Relaxed structures: MgGeP2

In MgGeP2, a fraction x of the P atoms was replaced by As. Every composition used one cell of 8 atoms with 4 of these sites, and the atoms and the lattice relaxed.

MgGeP2 (I-42d), relaxed in revPBE+D3(BJ) (CP2K):
{"group": "I-42d", "cell": {"a": 5.726, "c": 10.477}, "sites": [["Ge", "4a", 0, 0, 0], ["Mg", "4b", 0, 0, 0.5], ["P", "8d", 0.2216, 0.25, 0.125]]}

MgGeAsP (I212121), relaxed in PBE (GPAW):
{"group": "I2_12_12_1", "cell": {"a": 5.858, "b": 5.95, "c": 11.022}, "sites": [["As", "4a", 0.2324, 0.5, 0.75], ["Ge", "4c", 0, 0.25, 0.6222], ["Mg", "4c", 0, 0.25, 0.1156], ["P", "4b", 0.25, 0.0322, 0.5]]}

MgGeAs2 (I-42d), relaxed in PBE (GPAW):
{"group": "I-42d", "cell": {"a": 6.02, "c": 11.277}, "sites": [["As", "8d", 0.227, 0.25, 0.125], ["Ge", "4a", 0, 0, 0], ["Mg", "4b", 0, 0, 0.5]]}

MgGeAs2 (I-42d), relaxed in revPBE+D3(BJ) (CP2K):
{"group": "I-42d", "cell": {"a": 5.932, "c": 10.985}, "sites": [["As", "8d", 0.2272, 0.25, 0.125], ["Ge", "4a", 0, 0, 0], ["Mg", "4b", 0, 0, 0.5]]}
